Relaxed structures: Fe2CoO3

Films of Fe2CoO3 with (001) faces were cut to different thicknesses. Each has the bulk's composition, and bare surfaces. The in-plane lattice was held at the bulk's, and all atoms relaxed.

The (001) surface of Fe2CoO3 (I4/mmm), 6.3 Å film, spin-polarized, relaxed in PBEsol (VASP):
6
Lattice="2.9969 0 0 0 2.9969 0 0 0 17.255" pbc="T T F"
O 1.498 1.498 6.462
Fe 0 0 6.632
O 0 0 8.628
Co 1.498 1.498 8.628
Fe 0 0 10.623
O 1.498 1.498 10.793

The (001) surface of Fe2CoO3 (I4/mmm), 12.6 Å film, spin-polarized, relaxed in PBEsol (VASP):
12
Lattice="2.9969 0 0 0 2.9969 0 0 0 23.5731" pbc="T T F"
O 1.498 1.498 6.396
Fe 0 0 6.668
Co 1.498 1.498 8.489
O 0 0 8.672
O 1.498 1.498 10.661
Fe 0 0 10.795
Fe 1.498 1.498 12.778
O 0 0 12.912
O 1.498 1.498 14.901
Co 0 0 15.084
Fe 1.498 1.498 16.905
O 0 0 17.177

The (001) surface of Fe2CoO3 (I4/mmm), 19.0 Å film, spin-polarized, relaxed in PBEsol (VASP):
18
Lattice="2.9969 0 0 0 2.9969 0 0 0 29.8913" pbc="T T F"
O 1.498 1.498 6.396
Fe 0 0 6.656
Co 1.498 1.498 8.489
O 0 0 8.661
Fe 0 0 10.745
O 1.498 1.498 10.69
O 0 0 12.845
Fe 1.498 1.498 12.849
Co 0 0 14.946
O 1.498 1.498 14.946
O 0 0 17.047
Fe 1.498 1.498 17.042
Fe 0 0 19.147
O 1.498 1.498 19.201
O 0 0 21.23
Co 1.498 1.498 21.402
Fe 0 0 23.235
O 1.498 1.498 23.495
